Relaxed structures: GdBiO3

The amount of N in GdBiO3 was varied, by putting it in place of one O atom (site 4 of 4) in cells of 20 and 10 atoms. In each cell the atoms and the lattice relaxed.

GdBiO3 (Cm), spin-polarized, relaxed in HSE06:
{"group": "Cm", "cell": {"a": 8.995, "b": 8.717, "c": 4.458, "beta": 90.19}, "sites": [["Bi", "2a", 0.1813, 0, 0.4785], ["Bi", "2a", 0.2116, 0.5, 0.348], ["Gd", "4b", 0.4989, 0.2563, 0.9983], ["O", "2a", 0.104, 0, 0.0172], ["O", "2a", 0.4999, 0, 0.1341], ["O", "4b", 0.0326, 0.1854, 0.5057], ["O", "4b", 0.2591, 0.3195, 0.0569]]}

N substituting for O (site 4 of 4) in GdBiO3 (Cm), 8.33% N, spin-polarized, relaxed in PBEsol:
20
Lattice="-4.2944 4.2903 4.1251 -4.2894 -4.3371 4.173 4.4769 4.2867 4.3524" pbc="T T T"
O 0.911 1.974 2.177
O -2.057 1.494 3.388
O -2.085 -1.656 3.525
Gd -4.174 2.114 4.209
Gd -0.093 2.053 4.211
O -3.4 4.319 4.208
Gd -4.287 -2.159 4.306
N 2.349 2.777 4.684
O -3.39 2.398 6.267
Bi -2.31 4.312 6.349
O 0.079 1.501 6.425
Bi 1.79 4.141 6.482
Bi -2.204 -0.131 7.186
O -0.07 4.245 7.804
O -4.306 -0.047 8.039
Gd -4.307 2.192 8.332
O -3.349 4.294 8.254
O -1.962 1.436 8.741
O -4.192 2.809 10.539
Bi -2.662 4.337 10.567

N substituting for O (site 4 of 4) in GdBiO3 (Cm), 8.33% N, spin-polarized, relaxed in r2SCAN:
20
Lattice="-4.5448 4.3306 4.3883 -4.5489 -4.3551 4.4057 4.559 4.3362 4.4342" pbc="T T T"
O 0.468 1.717 2.214
Bi -2.684 -0.103 2.712
O -2.193 1.502 3.981
O -2.211 -1.629 4.055
Gd -4.57 -2.244 4.435
Gd -0.098 2.114 4.423
Gd -4.43 2.188 4.41
N 2.365 2.754 4.373
O 0.218 1.592 6.619
O -4.172 2.724 6.587
Bi -2.816 4.344 6.715
Bi -2.612 -0.038 7.347
O -0.006 4.297 8.17
O -4.576 -0.005 8.276
O -2.197 1.559 8.673
O -3.618 4.344 8.748
O -8.102 -0.015 8.761
Gd -4.591 2.22 8.81
O -4.3 2.752 11.001
Bi -2.91 4.356 11.07

N substituting for O (site 4 of 4) in GdBiO3 (Cm), 8.33% N, spin-polarized, relaxed in HSE06:
20
Lattice="-4.6136 4.3586 4.4248 -4.6026 -4.3545 4.4283 4.5772 4.3491 4.4328" pbc="T T T"
O 0.383 1.679 2.203
Bi -2.701 -0.07 2.802
O -2.225 -1.613 4.105
O -2.226 1.532 4.056
N 2.381 2.748 4.303
Gd -0.107 2.127 4.424
Gd -4.492 2.216 4.431
O 0.215 1.609 6.62
O -4.265 2.752 6.618
Bi -2.947 4.378 6.763
Bi -2.685 0.002 7.383
O 0.005 4.323 8.229
O -4.612 0.016 8.334
O -2.236 1.591 8.67
O -8.228 0.013 8.796
O -3.724 4.37 8.789
Gd -0.047 2.104 8.869
Gd -4.673 2.244 8.852
O -4.355 2.766 11.04
Bi -3.018 4.39 11.12

N substituting for O (site 4 of 4) in GdBiO3 (Cm), 16.7% N, spin-polarized, relaxed in PBEsol:
10
Lattice="-0.0096 0.0626 -4.3432 4.5865 4.326 -0.0293 4.5466 -4.2805 0.0917" pbc="T T T"
Gd 4.42 -2.107 -4.229
O 4.847 2.852 -2.216
O 4.985 -2.494 -2.062
Bi 1.714 0.084 -2.112
Bi 6.459 -0.177 -1.555
O 4.488 0.011 -0.613
O 6.916 1.548 -0.337
N 6.89 -1.559 0.033
O 0.963 0.055 -0.025
Gd 4.666 2.212 -0.03

N substituting for O (site 4 of 4) in GdBiO3 (Cm), 16.7% N, spin-polarized, relaxed in r2SCAN:
10
Lattice="0.0035 0.013 -4.4057 4.6346 4.3396 0.006 4.6431 -4.3455 0.0293" pbc="T T T"
Gd 4.535 -2.219 -4.366
Gd 4.73 2.224 -4.393
O 4.985 -2.654 -2.176
O 4.976 2.78 -2.219
Bi 1.692 0.066 -2.143
Bi 6.555 -0.099 -1.559
O 4.625 -0.015 -0.583
O 7.023 1.531 -0.286
N 7.037 -1.623 -0.114
O 0.967 0.032 -0.044

N substituting for O (site 4 of 4) in GdBiO3 (Cm), 16.7% N, spin-polarized, relaxed in HSE06:
10
Lattice="0.0166 0.0035 -4.4128 4.6665 4.348 0.0016 4.6941 -4.3747 0.0058" pbc="T T T"
O 5.007 -2.707 -2.22
O 5.031 2.763 -2.236
Bi 1.661 0.063 -2.144
Bi 6.625 -0.082 -1.541
O 4.72 -0.027 -0.565
O 7.096 1.537 -0.291
N 7.125 -1.654 -0.172
O 0.948 0.025 -0.058
Gd 4.589 -2.256 -0.001
Gd 4.767 2.209 0
